Crystal record: Y9Fe10Si10 (Immm)

The starting structure is that of Er9Fe10Ge10 (Immm), with Er replaced by Y, and Ge replaced by Si.

VASP relaxed the atoms and the lattice in PBE, with PBE PAW potentials (Si, Fe_pv, Y_sv), a 520 eV cutoff, Gaussian smearing of 0.1 eV and 5×5×5 k-points along the computed cell's own vectors. The spins are collinear and spin–orbit coupling is left out, so no moment has an orbital part. An atom's moment is the part within a sphere round it, so the atoms' moments needn't add up to the cell's. In a test, such moments on V to Ni lay typically 0.2 to 0.4 μB from measured ordered moments. In a test, a search of spin orders like the one below ended with antiparallel spins for three in four known antiferromagnets, and with parallel ones for seven in eight ferromagnets.

Computing times, on virtual CPUs of a shared Intel Xeon server
Method | k-points | Work | Runs | Total CPU time
PBE (VASP) | 5×5×5 | 1 cell of 29 atoms, relaxed | 7 | 23 h
A total includes any relaxation, mostly from another method's geometry, and further runs for band edges, spin states, other properties or references, whose cells and meshes can differ.

The PBE formation energy is against the pure elements, each relaxed by the same method, and has no fitted corrections. In a test on known compounds, such values lay typically 0.05 eV per atom from measured enthalpies, and over 0.18 in one case of ten. It doesn't show whether the crystal is stable against other compounds.

Property | Method and value
Net spin moment of the 29-atom cell | PBE gives 0.00 μB
Formation energy | PBE gives −0.599 eV/atom
Volume | PBE gives 16.72 Å³ per atom

In PBE the state given has antiparallel spins that cancel, and no gap or one of under 0.1 eV. Its spins started with sizes of 3 μB on Fe. The crystal was first relaxed from a start with parallel spins, and two other patterns of signs were then tried at that geometry. The lower lay 1 meV per atom of Fe below the first state, so it was relaxed in its turn and is the one given. The first had parallel spins, with a net moment of 14.22 μB for this cell. So small a difference leaves the true order open. The relaxation kept the symmetry of the atoms and their starting spins. Any distortions of under 0.02 Å were then averaged out.

The crystal is orthorhombic (Immm). Its 29-atom cell in JSON:
{"lattice_angstrom": [[5.2653, 0.0, 0.0], [-2.6326, 6.5995, 6.9784], [2.6326, -6.5995, 6.9784]], "species": ["Si", "Si", "Si", "Si", "Si", "Si", "Si", "Si", "Si", "Si", "Fe", "Fe", "Fe", "Fe", "Fe", "Fe", "Fe", "Fe", "Fe", "Fe", "Y", "Y", "Y", "Y", "Y", "Y", "Y", "Y", "Y"], "fractional": [[0.2436, 0.0, 0.0], [0.7564, 0.0, 0.0], [0.2148, 0.0055, 0.5758], [0.7852, 0.9945, 0.4242], [0.2148, 0.4242, 0.9945], [0.7852, 0.5758, 0.0055], [0.5, 0.7036, 0.7036], [0.5, 0.2964, 0.2964], [0.8388, 0.3388, 0.6612], [0.1612, 0.6612, 0.3388], [0.3929, 0.8004, 0.5111], [0.1035, 0.1996, 0.4889], [0.8965, 0.4889, 0.1996], [0.6071, 0.5111, 0.8004], [0.6071, 0.1996, 0.4889], [0.8965, 0.8004, 0.5111], [0.1035, 0.5111, 0.8004], [0.3929, 0.4889, 0.1996], [0.0, 0.5985, 0.5985], [0.0, 0.4015, 0.4015], [0.6454, 0.0111, 0.7204], [0.3546, 0.9889, 0.2796], [0.6454, 0.2796, 0.9889], [0.3546, 0.7204, 0.0111], [0.0, 0.8059, 0.8059], [0.0, 0.1941, 0.1941], [0.219, 0.219, 0.781], [0.781, 0.781, 0.219], [0.5, 0.5, 0.5]]}

Spin moments in μB, in the same order of atoms:
PBE: 0.00 0.00 0.00 0.00 0.00 0.00 −0.02 0.02 0.00 0.00 1.59 −1.59 −1.59 1.59 −1.59 1.59 1.59 −1.59 2.15 −2.15 0.00 0.00 0.00 0.00 −0.12 0.12 0.00 0.00 0.00